Computed properties of LaAu4Sn (P6/mmm)

LaAu4Sn was derived from YAu4Sn (P6/mmm) by replacing Y by La.

Method
Our DFT code relaxed the cell in r2SCAN, with our DFT code's soft PAW datasets, plane waves to 500 eV, Gaussian smearing of 0.1 eV. A copy was also relaxed with the hybrid HSE06 (our DFT code), PBEsol (our DFT code) and the machine-learned potential PET-OMat-S.

Computing times, on virtual CPUs of a shared AMD EPYC server
Method | k-points | One run
r2SCAN (our DFT code) | 9×9×6 | 51 s on 1 CPU
r2SCAN (GPAW) | 9×9×6 | not given
PBEsol (our DFT code) | 9×9×6 | 27 s on 1 CPU
r2SCAN+SOC (our DFT code) | 9×9×6 | 63 s on 2 CPUs
TASK (VASP) | 9×9×6 | not given
HSEsol (our DFT code) | 7×7×5 | 38 s on 4 CPUs
HSE06 (our DFT code) | 7×7×5 | 40 s on 4 CPUs
PET-OMat-S | n/a | under 1 s on 1 CPU
One run is the wall time to compute the 6-atom cell from scratch, at fixed geometry with those k-points, plus any analysis of its bands, orbitals and charges, which differs between methods.

HSE06 tends to make a metal's bands too wide and its moments too large, so a GGA is often nearer to measurement. The density of states is a broadened average over interpolated bands, and can be 20% or more from the value at the Fermi level itself. A review of the runs doubts the density of states from HSE06 (our DFT code) and HSEsol (our DFT code), as the k-mesh, or the interpolation on it, may be too coarse.

Structure
The crystal is hexagonal (P6/mmm). Its primitive cell in POSCAR format:
LaAu4Sn
1.0
4.7675 0 0
-2.3838 4.1288 0
0 0 6.8087
La Sn Au
1 1 4
Direct
0 0 0
0 0 0.5
0.3333 0.6667 0.2688
0.6667 0.3333 0.7312
0.6667 0.3333 0.2688
0.3333 0.6667 0.7312

Properties
Property | r2SCAN | HSE06 | PBEsol | PET-OMat-S
Formation energy (eV/atom) | −0.499 | −0.472 | −0.472 | −0.517
Volume per atom (Å³) | 22.34 | 22.31 | 21.53 | 22.73
Bulk modulus (GPa) | n/a | n/a | 100 | 83
Density of states at E_F (states/eV per atom) | 0.47 | 0.40 | 0.49 | n/a
Shear modulus (GPa) | n/a | n/a | 14 | 13
Debye temperature from elasticity (K) | n/a | n/a | 126 | 120
Highest phonon at Γ (cm⁻¹) | n/a | 136 | 144 | 129

It has no band gap in r2SCAN. It has none in HSEsol or HSE06 either.

Stability
At 0 K, PBEsol finds no imaginary vibration at the zone centre, though PET-OMat-S finds a vibration that is very soft or unstable.